Relaxed structures from a DFT study of W on Ca's site in CaF2 (Fm-3m)

They can include metastable forms and reference structures, such as a clean host or a free molecule. Learned potentials proposed many of the starting structures, and made any amorphous part.

A periodic cell (Ca19F40W, charge +4), relaxed in r2SCAN:
60
Lattice="-2.7192 5.4383 8.1575 8.1575 5.4383 2.7192 -8.1575 5.4383 -2.7192" pbc="T T T"
F -4.324 4.042 -1.329
F -4.329 6.78 -1.306
W -0.045 0.043 0.006
Ca -2.835 2.874 0.024
Ca -0.007 5.444 -0.002
Ca -2.878 7.957 0.052
Ca -5.389 5.4 0.191
F 0.992 1.532 0.688
F -1.195 9.518 0.679
F -6.828 6.813 1.205
F 1.433 6.898 1.345
F -1.349 3.995 1.417
F 1.441 4.109 1.358
F -1.36 6.802 1.417
F -3.965 9.479 1.365
F -4.057 4.1 1.46
F -4.091 6.739 1.505
F 0.799 10.3 1.639
Ca 2.851 5.444 2.697
Ca -5.448 8.158 2.715
Ca 0.017 2.836 2.806
Ca 0.033 8.051 2.78
Ca -2.903 10.883 2.819
Ca -2.681 5.42 2.851
F -1.415 9.508 3.865
F 1.469 4.088 4.042
F 1.474 6.769 4.032
F 1.352 9.448 4.034
F -1.428 12.258 3.955
F 6.988 6.311 4.086
F 4.201 6.827 4.067
F -6.95 9.481 4.069
F -4.21 9.524 4.11
F -4.213 12.195 4.118
F -4.051 6.808 4.224
F -1.298 6.832 4.192
F -1.318 4.062 4.294
Ca 0.171 5.451 5.322
Ca -2.751 8.279 5.343
Ca -0.042 10.859 5.304
Ca 2.713 8.141 5.439
Ca -2.767 13.469 5.366
Ca -5.595 10.875 5.459
F -1.658 6.14 6.713
F -1.375 9.424 6.734
F 1.339 9.548 6.702
F -1.368 12.235 6.733
F 1.371 12.174 6.652
F 1.203 6.83 6.811
F 4.081 9.449 6.846
F -4.172 9.535 6.798
F -4.172 12.326 6.809
F -3.814 6.878 7.304
F -1.618 14.89 7.678
Ca 2.676 10.846 7.978
Ca 0.115 8.333 8.141
Ca 0.15 13.384 8.101
F 4.529 10.098 9.342
F 1.591 9.491 9.491
F 1.581 12.212 9.466

A periodic cell (Ca19F40W, charge +2, atomic moments summing to 2 μB), relaxed in r2SCAN:
60
Lattice="-2.7192 5.4383 8.1575 8.1575 5.4383 2.7192 -8.1575 5.4383 -2.7192" pbc="T T T"
W -8.155 5.439 -2.717
F -6.946 6.654 -1.51
F -4.154 4.069 -1.337
F -4.154 6.809 -1.338
Ca -2.74 2.758 0.016
Ca -5.423 5.44 0.04
Ca 0.001 5.439 0.001
Ca -2.741 8.119 0.013
F -1.214 9.665 1.207
F 1.207 9.662 1.212
F -6.798 6.81 1.299
F 1.393 4.049 1.353
F -4.071 4.091 1.394
F -1.352 4.05 1.393
F -4.07 6.787 1.395
F -1.353 6.83 1.393
F 1.393 6.829 1.353
F -4.016 9.506 1.358
Ca 0.016 2.756 2.74
Ca 2.767 5.44 2.711
Ca 0.018 8.121 2.741
Ca -5.438 8.159 2.72
Ca -2.759 10.878 2.736
Ca -2.709 5.438 2.768
F 6.948 6.655 3.927
F -1.382 9.505 4.003
F 1.36 9.507 4.019
F -1.382 12.249 4.004
F 1.395 4.091 4.071
F -4.076 6.809 4.141
F 1.395 6.788 4.072
F 4.142 6.81 4.077
F -6.858 9.506 4.081
F -4.111 9.529 4.087
F -4.112 12.226 4.088
F -1.336 4.067 4.156
F -1.336 6.81 4.155
F -9.662 9.665 4.234
Ca 0.042 5.438 5.423
Ca -2.735 8.195 5.418
Ca 2.722 8.158 5.439
Ca -5.483 10.877 5.449
Ca -0.008 10.878 5.39
Ca -2.735 13.561 5.419
F 1.298 6.809 6.8
F -4.11 9.487 6.806
F -1.365 9.488 6.766
F 1.352 9.529 6.764
F 1.353 12.225 6.764
F -4.109 12.267 6.806
F -1.365 12.268 6.766
F -3.928 6.652 6.95
F -1.507 6.654 6.95
F 4.081 9.507 6.86
Ca 0.024 8.196 8.144
Ca 2.705 10.876 8.118
Ca 0.023 13.559 8.143
F 1.436 9.508 9.496
F 1.437 12.248 9.495
F 4.232 9.664 9.668

A periodic cell (Ca19F40W), relaxed in r2SCAN:
60
Lattice="-2.7192 5.4383 8.1575 8.1575 5.4383 2.7192 -8.1575 5.4383 -2.7192" pbc="T T T"
F -4.101 4.074 -1.356
F -6.846 6.765 -1.396
F -4.101 6.803 -1.356
Ca -2.72 2.704 0
Ca -5.458 5.439 -0.019
Ca -0.014 5.439 0
Ca -2.719 8.174 0.001
F -6.805 6.799 1.345
F -1.338 9.552 1.326
F 1.311 9.552 1.323
F -4.09 4.078 1.363
F -1.372 4.073 1.365
F 1.353 4.073 1.358
F -4.09 6.799 1.363
F -1.372 6.805 1.365
F 1.353 6.805 1.359
F -4.077 9.516 1.364
Ca -0.013 2.705 2.706
Ca -2.734 5.439 2.724
Ca 2.714 5.439 2.724
W 8.14 5.44 2.721
Ca -5.451 8.161 2.72
Ca -0.014 8.173 2.705
Ca -2.717 10.877 2.712
F 6.819 6.765 4.046
F -1.369 4.075 4.089
F 1.35 4.077 4.073
F -4.097 6.798 4.092
F -1.369 6.802 4.089
F 1.35 6.801 4.073
F 4.081 6.8 4.084
F -6.827 9.515 4.075
F -4.095 9.517 4.084
F -1.376 9.513 4.071
F 1.352 9.517 4.064
F -9.566 9.553 4.113
F -4.094 12.237 4.083
F -1.376 12.242 4.071
Ca -0.023 5.438 5.445
Ca 2.706 8.155 5.44
Ca -5.46 10.877 5.435
Ca -0.011 10.877 5.432
Ca -2.735 8.143 5.451
Ca -2.735 13.611 5.452
F -4.058 6.765 6.832
F -1.408 6.763 6.831
F 1.331 6.799 6.793
F -4.098 9.512 6.799
F -1.373 9.511 6.793
F 1.343 9.517 6.793
F 4.061 9.517 6.811
F -4.098 12.242 6.799
F -1.373 12.243 6.792
F 1.344 12.237 6.794
Ca -0.024 8.141 8.156
Ca 2.713 10.876 8.175
Ca -0.025 13.612 8.156
F 1.354 9.514 9.514
F 1.354 12.24 9.513
F 4.1 9.551 9.552

A periodic cell (Ca19F40W, charge +1, atomic moments summing to 2.9 μB), relaxed in r2SCAN:
60
Lattice="-2.7192 5.4383 8.1575 8.1575 5.4383 2.7192 -8.1575 5.4383 -2.7192" pbc="T T T"
F -6.9 6.555 -1.446
F -4.14 6.808 -1.347
Ca -2.735 2.76 -0.026
Ca -5.418 5.386 0.04
Ca -0.001 5.439 0.004
Ca -2.736 8.14 0.013
F -6.806 6.794 1.308
F -4.072 6.793 1.348
F -1.138 9.607 1.254
F -1.348 4.045 1.396
F 1.378 3.972 1.362
F -4.07 4.077 1.399
F 1.339 6.683 1.37
F -1.369 6.826 1.394
F 4.023 6.782 1.382
F -4.008 9.508 1.367
F 1.536 9.303 1.555
Ca 0.008 2.721 2.733
Ca -2.708 5.437 2.743
Ca 2.749 5.414 2.726
W 8.154 5.439 2.723
Ca -5.452 8.15 2.705
Ca -2.739 10.881 2.722
Ca 0.042 8.107 2.766
F 6.901 6.701 3.859
F -4.066 6.804 4.004
F -1.382 9.521 4.005
F -1.385 12.251 4.004
F 1.369 4.077 4.072
F 1.405 6.768 4.104
F 4.138 6.808 4.092
F -6.862 9.509 4.076
F -4.127 9.542 4.062
F -4.09 12.236 4.094
F -1.337 4.063 4.159
F -1.339 6.794 4.158
F 1.345 9.505 4.158
F -9.628 9.61 4.306
Ca 0.015 5.431 5.444
Ca -2.762 8.209 5.397
Ca -5.468 10.9 5.44
Ca -0.013 10.874 5.422
Ca -2.727 13.592 5.434
Ca 2.73 8.164 5.462
F -4.268 7.021 6.601
F 1.285 6.806 6.798
F -6.748 9.529 6.786
F -1.354 9.485 6.773
F 1.349 9.522 6.817
F -4.062 9.635 6.799
F 1.348 12.239 6.768
F -4.1 12.348 6.804
F -1.372 12.265 6.769
F -1.587 6.702 6.909
F 4.084 9.518 6.86
Ca 2.693 10.927 8.127
Ca 0.012 8.174 8.152
Ca 0.011 13.553 8.194
F 1.416 9.502 9.511
F 4.175 9.762 9.612

A periodic cell (Ca19F40W, charge +3, atomic moments summing to 1 μB), relaxed in r2SCAN:
60
Lattice="-2.7192 5.4383 8.1575 8.1575 5.4383 2.7192 -8.1575 5.4383 -2.7192" pbc="T T T"
F -6.693 6.22 -1.611
F -4.247 4.073 -1.309
F -4.143 6.842 -1.301
Ca -2.76 2.784 0.027
Ca 0.001 5.439 0.001
Ca -2.729 8.104 0.024
Ca -5.321 5.462 0.145
F -0.8 1.551 1.016
F -1.549 10.148 0.987
F 0.723 9.367 1.062
F -6.8 6.83 1.239
F 1.414 3.975 1.349
F -1.357 4.14 1.445
F 1.414 6.751 1.361
F -1.345 6.909 1.434
F -4.049 9.459 1.364
F -4.036 4.079 1.461
F -4.025 6.782 1.463
Ca 2.833 5.415 2.683
Ca -5.438 8.146 2.721
Ca 0.01 2.848 2.8
Ca -2.697 5.453 2.841
Ca 0.06 8.004 2.832
Ca -2.876 10.847 2.777
F -1.378 9.487 3.891
F -1.411 12.225 3.89
F 1.381 9.503 3.961
F 1.435 4.1 4.054
F 1.489 6.76 4.083
F 4.214 6.803 4.065
F -6.828 9.458 4.078
F -4.152 9.537 4.108
F -4.205 12.199 4.078
F -4.074 6.829 4.2
F -1.34 4.05 4.268
F -1.305 6.786 4.27
F -9.335 10.131 4.445
Ca -0.019 10.891 5.318
Ca -2.777 13.445 5.329
Ca 0.157 5.41 5.386
Ca 2.721 8.164 5.439
Ca -2.728 8.283 5.362
Ca -5.55 10.854 5.478
F 1.32 9.517 6.698
F -1.359 9.577 6.715
F 1.309 12.219 6.698
F -1.373 12.346 6.725
F 1.229 6.802 6.815
F -4.131 9.415 6.81
F -4.13 12.191 6.801
F 4.06 9.503 6.916
F -4.174 6.238 7.043
F -1.902 6.981 7.136
F -3.459 14.814 7.088
Ca 2.606 10.899 8.017
Ca 0.044 8.222 8.132
Ca 0.011 13.54 8.136
W -2.719 5.462 8.155
F 1.529 9.511 9.47
F 1.426 12.28 9.461

A periodic cell (Ca19F40W, charge +4), relaxed in r2SCAN:
60
Lattice="-2.7192 5.4383 8.1575 8.1575 5.4383 2.7192 -8.1575 5.4383 -2.7192" pbc="T T T"
W -8.116 5.437 -2.688
F -4.239 4.06 -1.294
F -4.274 6.811 -1.273
Ca -2.774 2.869 0.03
Ca 0.014 5.443 0.021
Ca -2.797 8.012 0.082
Ca -5.311 5.433 0.223
F -0.83 9.283 0.817
F 0.906 1.518 0.962
F -6.789 6.816 1.238
F 1.287 10.156 1.288
F -1.328 3.966 1.449
F 1.46 4.138 1.381
F 1.439 6.914 1.362
F -3.907 9.509 1.378
F -4.021 4.105 1.505
F -1.349 6.737 1.471
F -4.038 6.78 1.538
Ca 2.888 5.468 2.7
Ca -5.427 8.163 2.745
Ca 0.074 2.87 2.835
Ca 0.022 8.024 2.808
Ca -2.668 5.418 2.893
Ca -2.916 10.896 2.865
F -1.414 9.512 3.884
F -1.392 12.271 3.919
F 6.916 6.045 4.015
F 1.503 6.788 4.049
F 1.359 9.481 3.974
F 1.53 4.11 4.071
F 4.23 6.85 4.089
F -6.942 9.512 4.106
F -4.219 9.544 4.135
F -4.192 12.227 4.146
F -1.28 4.08 4.312
F -4.061 6.818 4.264
F -1.303 6.832 4.292
Ca 0.224 5.461 5.339
Ca -0.032 10.86 5.311
Ca -2.763 8.31 5.375
Ca -2.716 13.462 5.386
Ca 2.733 8.164 5.456
Ca -5.574 10.908 5.501
F 1.321 9.538 6.689
F -1.349 12.183 6.735
F 1.335 12.224 6.671
F 1.256 6.851 6.827
F -1.361 9.408 6.755
F -4.149 9.585 6.818
F -4.13 12.36 6.837
F 4.098 9.479 6.947
F -1.378 6.114 6.969
F -1.839 14.767 7.284
F -3.486 7.056 7.389
Ca 2.602 10.867 7.965
Ca 0.099 13.463 8.124
Ca 0.084 8.297 8.171
F 1.563 9.494 9.496
F 1.59 12.252 9.473
F 4.22 10.302 9.606

A periodic cell (Ca38F78W, charge +4), relaxed in r2SCAN:
117
Lattice="-8.1575 5.4383 8.1575 -8.1575 -8.1575 5.4383 8.1575 5.4383 8.1575" pbc="T T T"
F -1.266 0.626 1.276
Ca -2.892 0.007 2.9
F -1.375 -1.356 3.94
F -1.373 1.403 3.937
F 1.386 1.386 3.913
F -4.047 -4.046 4.083
F -4.122 -1.39 4.121
F -4.132 1.378 4.137
Ca 0 0.003 5.389
Ca -2.707 2.735 5.432
Ca 2.722 2.733 5.44
Ca -5.323 -5.305 5.458
Ca -2.696 -2.713 5.485
Ca -5.468 -0.054 5.452
F -7.28 -6.629 6.346
F -1.341 1.361 6.707
F 1.353 1.36 6.707
F -6.764 -4.101 6.815
F -4.04 -4.057 6.813
F -6.835 -1.359 6.802
F -4.073 -1.357 6.798
F -1.326 -1.358 6.801
F -4.043 1.339 6.783
F -6.765 1.38 6.779
F -4.234 4.074 6.773
F -1.412 4.105 6.795
F 1.414 4.102 6.801
F 4.218 4.053 6.784
F -7.293 3.895 7.28
Ca -5.465 -2.668 8.142
Ca -2.697 -0.001 8.113
Ca -5.322 2.586 8.139
Ca 0.004 2.758 8.094
Ca -8.161 0.039 8.174
W -8.137 5.439 8.165
Ca 2.781 5.44 8.16
Ca -8.133 -5.272 8.28
F -8.998 3.867 8.978
F -1.368 1.391 9.437
F 1.353 1.394 9.45
F -6.876 4.749 9.433
F -4.131 -4.098 9.458
F -9.504 -4.015 9.545
F -9.503 -1.312 9.525
F -6.807 -1.261 9.524
F -4.122 -1.326 9.477
F -4.052 1.33 9.517
F -6.787 1.544 9.546
F -4.201 4.062 9.528
F -1.397 4.079 9.485
F 1.43 4.076 9.494
F 4.255 4.068 9.536
F -6.79 -4.008 9.558
F -9.55 1.405 9.583
F -1.375 -1.36 9.651
Ca -2.893 -2.727 10.694
Ca -0.021 0.144 10.727
Ca 0.007 5.372 10.837
Ca -8.147 -2.654 10.918
Ca -10.872 -0.009 10.906
Ca -5.441 0.021 10.892
Ca -2.719 2.73 10.854
Ca 2.715 2.701 10.868
Ca -8.172 2.58 11.026
Ca -5.266 5.431 11.058
F -6.785 4.065 12.143
F -12.352 -1.338 12.228
F -3.898 -1.348 12.214
F 1.369 1.173 12.209
F -1.395 1.317 12.175
F -4.121 1.398 12.224
F -1.348 4.031 12.233
F 1.348 3.981 12.228
F -1.347 6.735 12.211
F 1.364 6.727 12.196
F -1.251 -3.322 12.31
F -9.546 -1.357 12.268
F -6.724 -1.356 12.263
F -9.522 1.333 12.324
F -6.805 1.327 12.305
F -4.03 4.059 12.288
F -4.022 6.813 12.302
F -0.807 -1.133 12.78
Ca 0.023 7.992 13.479
Ca -10.922 -2.715 13.595
Ca -2.829 0.145 13.573
Ca -5.462 2.725 13.637
Ca -0.001 2.684 13.583
Ca -2.68 5.409 13.621
Ca -8.152 -0.038 13.664
F -1.357 1.219 14.949
F -12.394 -1.355 14.984
F -9.571 -1.383 14.964
F -6.746 -1.382 14.955
F -3.945 -1.333 14.972
F -9.497 1.359 15.049
F -4.096 1.387 14.955
F -6.827 4.08 14.963
F -4.079 4.079 14.96
F -1.328 4.079 14.958
F -4.099 6.769 14.958
F -1.36 6.94 14.965
F -6.804 1.363 15.055
Ca -10.866 -0.015 16.327
Ca -5.436 -0.012 16.317
Ca -2.68 2.747 16.294
Ca -5.46 5.435 16.281
Ca -2.833 8.009 16.343
Ca -8.157 2.715 16.373
F -4.019 1.343 17.616
F -4.026 4.1 17.626
F -4.122 6.76 17.697
F -9.528 1.317 17.822
F -6.768 1.333 17.849
F -6.782 4.095 17.787
Ca -5.26 2.727 18.858
F -6.847 3.386 20.512

A periodic cell (Ca38F78W, charge +2, atomic moments summing to 2 μB), relaxed in r2SCAN:
117
Lattice="-8.1575 5.4383 8.1575 -8.1575 -8.1575 5.4383 8.1575 5.4383 8.1575" pbc="T T T"
W 0.001 0 0
F -1.211 -1.206 1.209
Ca -2.758 -0.001 2.76
F -1.366 -1.36 4.017
F -1.366 1.375 4
F 1.365 1.374 3.997
F -4.074 -4.074 4.083
F -4.08 -1.363 4.081
F -4.082 1.354 4.083
Ca -5.401 -5.397 5.44
Ca -5.445 -0.018 5.438
Ca 0.001 0.002 5.416
Ca -2.724 2.727 5.43
Ca 2.723 2.723 5.429
Ca -2.717 -2.718 5.457
F -6.953 -6.948 6.647
F -6.794 -4.139 6.798
F -4.08 -4.077 6.802
F -6.813 -1.36 6.799
F -4.08 -1.358 6.796
F -1.347 -1.359 6.797
F -6.792 1.42 6.795
F -4.08 1.359 6.794
F -1.36 1.361 6.753
F 1.357 1.361 6.755
F -4.152 4.073 6.789
F -1.385 4.09 6.793
F 1.385 4.09 6.791
F 4.151 4.074 6.79
F -6.95 4.226 6.951
Ca -2.717 -0.001 8.139
Ca 0 2.731 8.13
Ca -8.158 -5.386 8.196
Ca -5.444 -2.702 8.155
Ca -8.158 0.022 8.16
Ca -5.401 2.678 8.158
Ca -2.744 5.438 8.155
Ca 2.742 5.439 8.158
F -6.95 4.231 9.369
F -9.514 -4.057 9.518
F -6.802 -4.056 9.52
F -4.084 -4.073 9.511
F -4.081 -1.356 9.516
F -9.516 -1.316 9.519
F -6.799 -1.317 9.517
F -9.523 1.44 9.531
F -6.795 1.44 9.532
F -4.074 1.355 9.51
F -1.358 1.36 9.494
F 1.357 1.36 9.492
F -4.152 4.071 9.523
F -1.385 4.074 9.503
F 1.383 4.073 9.505
F 4.151 4.07 9.521
F -1.365 -1.358 9.574
Ca -2.759 -2.718 10.834
Ca 0 0.04 10.822
Ca -8.159 -2.691 10.888
Ca -10.879 0.007 10.882
Ca -5.437 0.009 10.882
Ca -8.158 2.68 10.93
Ca -2.722 2.71 10.871
Ca 2.721 2.712 10.87
Ca -5.401 5.436 10.917
Ca 0 5.41 10.864
F -12.31 -1.351 12.231
F -9.541 -1.354 12.247
F -6.773 -1.355 12.249
F -4.007 -1.352 12.229
F -1.364 1.279 12.22
F 1.365 1.279 12.222
F -4.084 1.363 12.242
F -1.36 4.036 12.235
F 1.358 4.035 12.233
F -6.793 4.077 12.178
F -4.077 4.075 12.236
F -4.074 6.791 12.241
F -1.357 6.775 12.232
F 1.356 6.776 12.234
F -9.516 1.359 12.26
F -6.8 1.358 12.258
F -1.208 -1.513 12.384
Ca -8.158 -0.012 13.622
Ca -2.758 0.041 13.595
Ca -5.442 2.72 13.613
Ca -0.001 2.697 13.592
Ca -2.715 5.42 13.597
Ca 0 8.104 13.556
F -1.209 -1.507 14.801
F -12.31 -1.355 14.962
F -9.544 -1.371 14.961
F -6.773 -1.371 14.959
F -4.006 -1.355 14.963
F -1.366 1.299 14.957
F -9.516 1.358 14.997
F -6.799 1.358 14.999
F -4.078 1.36 14.958
F -6.811 4.078 14.956
F -4.079 4.077 14.956
F -1.345 4.079 14.954
F -4.078 6.796 14.95
F -1.365 6.858 14.954
F -1.206 9.667 15.105
Ca -10.882 -0.004 16.323
Ca -5.435 -0.008 16.323
Ca -8.16 2.717 16.335
Ca -2.713 2.737 16.314
Ca -5.441 5.437 16.296
Ca -2.758 8.116 16.312
F -4.076 1.365 17.669
F -6.792 4.079 17.735
F -4.078 4.081 17.671
F -4.085 6.793 17.67
F -9.524 1.344 17.755
F -6.793 1.344 17.752
Ca -5.4 2.72 18.993
F -6.948 3.925 20.543

A periodic cell (Ca38F78W), relaxed in r2SCAN:
117
Lattice="-8.1575 5.4383 8.1575 -8.1575 -8.1575 5.4383 8.1575 5.4383 8.1575" pbc="T T T"
F -1.318 -1.319 1.32
Ca -2.701 0 2.698
F -4.082 -4.084 4.079
F -4.073 -1.358 4.075
F -1.364 -1.363 4.063
F -4.072 1.356 4.072
F -1.362 1.362 4.065
F 1.365 1.362 4.064
Ca -5.46 -5.455 5.437
Ca -2.723 -2.722 5.438
Ca -5.437 0.001 5.434
Ca 0.003 -0.003 5.423
Ca -2.721 2.718 5.435
Ca 2.722 2.718 5.435
F -6.837 -6.838 6.758
F -6.792 -4.091 6.802
F -4.084 -4.083 6.798
F -6.802 -1.36 6.798
F -4.079 -1.359 6.796
F -1.356 -1.359 6.798
F -6.794 1.371 6.79
F -4.085 1.364 6.797
F -1.359 1.358 6.79
F 1.36 1.358 6.792
F -6.84 4.118 6.837
F -4.093 4.075 6.791
F -1.363 4.078 6.797
F 1.366 4.078 6.797
F 4.095 4.077 6.794
Ca -8.154 -5.457 8.138
Ca -5.436 -2.719 8.159
Ca -8.157 0.015 8.155
Ca -2.723 0.003 8.156
Ca -5.46 2.737 8.153
Ca 0.001 2.715 8.159
W -8.153 5.437 8.155
Ca 2.735 5.438 8.159
F -9.515 -4.083 9.511
F -6.797 -4.083 9.513
F -4.073 -4.075 9.521
F -9.516 -1.355 9.517
F -6.797 -1.354 9.515
F -4.075 -1.359 9.521
F -1.363 -1.353 9.528
F -9.52 1.373 9.519
F -6.794 1.373 9.52
F -4.083 1.366 9.511
F -1.359 1.354 9.52
F 1.361 1.354 9.517
F -6.837 4.118 9.475
F -4.095 4.076 9.519
F -1.364 4.079 9.514
F 1.363 4.08 9.517
F 4.096 4.075 9.518
Ca -8.155 -2.722 10.873
Ca -2.698 -2.717 10.892
Ca -10.878 0.002 10.875
Ca -5.436 0.004 10.875
Ca 0.003 -0.018 10.895
Ca -8.156 2.737 10.857
Ca -2.72 2.715 10.876
Ca 2.722 2.717 10.876
Ca -5.46 5.436 10.86
Ca -0.001 5.441 10.879
F -12.252 -1.357 12.233
F -9.52 -1.361 12.234
F -6.793 -1.36 12.238
F -4.062 -1.357 12.232
F -1.363 1.345 12.232
F 1.364 1.348 12.232
F -9.517 1.365 12.234
F -6.797 1.364 12.232
F -4.073 1.353 12.24
F -6.793 4.072 12.224
F -4.081 4.078 12.23
F -1.359 4.073 12.237
F 1.36 4.074 12.234
F -4.083 6.794 12.23
F -1.358 6.802 12.239
F 1.359 6.801 12.24
F -1.319 -1.4 12.277
Ca -10.89 -2.72 13.593
Ca -8.157 0.004 13.593
Ca -2.698 -0.018 13.598
Ca -5.434 2.716 13.595
Ca 0.001 2.703 13.596
Ca -2.721 5.437 13.592
Ca 0.001 8.177 13.613
F -1.315 -1.401 14.914
F -1.365 6.811 14.95
F -12.252 -1.358 14.956
F -9.523 -1.36 14.954
F -6.794 -1.359 14.954
F -4.063 -1.356 14.96
F -1.362 1.346 14.962
F -9.516 1.361 14.959
F -6.798 1.361 14.961
F -4.072 1.355 14.955
F -6.799 4.078 14.954
F -4.078 4.078 14.956
F -1.354 4.079 14.954
F -4.072 6.801 14.952
F -1.319 9.557 14.994
Ca -10.879 0.001 16.317
Ca -5.435 0 16.317
Ca -8.159 2.721 16.328
Ca -2.72 2.718 16.317
Ca -5.434 5.441 16.314
Ca -2.7 8.175 16.314
F -9.521 1.356 17.688
F -6.793 1.357 17.685
F -4.085 1.363 17.682
F -6.793 4.083 17.686
F -4.083 4.076 17.677
F -4.075 6.802 17.672
Ca -5.46 2.719 19.053
F -6.838 4.038 20.431

A periodic cell (Ca38F78W, charge +1, atomic moments summing to 2.9 μB), relaxed in r2SCAN:
117
Lattice="-8.1575 5.4383 8.1575 -8.1575 -8.1575 5.4383 8.1575 5.4383 8.1575" pbc="T T T"
Ca -2.73 -0.005 2.731
F -1.36 -1.367 4.008
F -1.362 1.364 3.994
F 1.371 1.362 4.01
F -4.079 -4.086 4.083
F -4.076 -1.357 4.069
F -4.071 1.352 4.076
Ca -5.427 -5.425 5.439
Ca -2.715 -2.722 5.435
Ca -5.439 -0.007 5.438
Ca 0.008 -0.003 5.427
Ca -2.726 2.725 5.434
Ca 2.729 2.719 5.427
F -6.906 -7.021 6.698
F -1.354 -1.359 6.747
F -1.352 1.367 6.748
F -6.806 -4.151 6.788
F -4.091 -4.083 6.789
F -6.805 -1.364 6.797
F -4.084 -1.368 6.784
F -6.789 1.408 6.802
F -4.076 1.354 6.791
F 1.37 1.36 6.764
F -4.139 4.07 6.792
F -1.38 4.083 6.791
F 1.382 4.083 6.785
F 4.141 4.073 6.787
F -6.901 4.178 7.024
Ca -2.716 0.002 8.124
Ca 0.009 2.73 8.131
Ca -8.16 -5.422 8.169
Ca -5.447 -2.719 8.151
Ca -8.156 -0.002 8.166
Ca -5.397 2.68 8.216
Ca -2.725 5.434 8.163
F -1.363 -1.357 9.437
F -9.295 4.183 9.408
F -9.519 -4.079 9.508
F -6.811 -4.091 9.507
F -4.091 -4.07 9.504
F -6.807 -1.387 9.515
F -9.524 -1.335 9.522
F -4.096 -1.346 9.494
F -6.808 1.293 9.524
F -4.063 1.346 9.526
F -9.521 1.421 9.531
F -1.366 1.376 9.478
F 1.355 1.372 9.494
F -4.009 4.083 9.52
F -1.318 4.085 9.506
F 1.403 4.078 9.512
F 4.16 4.077 9.514
F -6.623 3.902 9.695
Ca -2.756 -2.663 10.837
Ca -0.054 0.038 10.831
Ca -8.168 -2.715 10.879
Ca -10.878 0.011 10.879
Ca -5.455 -0.01 10.881
Ca -8.102 2.681 10.924
Ca -2.7 2.729 10.872
Ca 2.722 2.708 10.875
Ca -5.399 5.383 10.918
Ca 0.012 5.434 10.875
F -1.533 -1.182 12.059
F -12.316 -1.358 12.241
F -9.559 -1.359 12.242
F -6.838 -1.366 12.248
F -4.148 -1.364 12.234
F 1.365 1.298 12.222
F -4.092 1.373 12.228
F -1.348 1.427 12.23
F -1.349 4.106 12.24
F 1.368 4.054 12.233
F -1.346 6.809 12.247
F 1.363 6.798 12.247
F 1.14 -1.465 12.346
F -9.511 1.347 12.26
F -6.789 1.343 12.276
F -6.792 4.076 12.317
F -4.059 4.064 12.26
F -4.064 6.79 12.251
Ca -2.757 0.038 13.538
Ca -5.43 -2.715 13.591
W -0.001 -2.718 13.595
Ca -8.165 -0.011 13.623
Ca -5.44 2.718 13.63
Ca 0 2.72 13.588
Ca -2.709 5.438 13.603
Ca 0.004 8.141 13.585
F -1.256 -1.459 14.73
F -12.297 -1.354 14.967
F -9.538 -1.363 14.969
F -6.776 -1.365 14.963
F -4.017 -1.351 14.962
F -1.368 1.311 14.952
F -9.526 1.359 14.99
F -6.803 1.352 15.005
F -4.08 1.364 14.963
F -6.802 4.078 15.008
F -4.072 4.086 14.97
F -1.351 4.083 14.957
F -4.065 6.802 14.966
F -1.351 6.869 14.967
F -1.25 9.739 15.056
Ca -10.884 0 16.328
Ca -5.43 -0.007 16.32
Ca -8.164 2.721 16.328
Ca -2.716 2.726 16.317
Ca -5.44 5.441 16.319
Ca -2.73 8.145 16.316
F -9.527 1.357 17.744
F -4.085 1.366 17.678
F -6.796 4.086 17.747
F -4.079 4.077 17.686
F -4.077 6.804 17.671
F -6.793 1.355 17.76
Ca -5.426 2.724 19.023
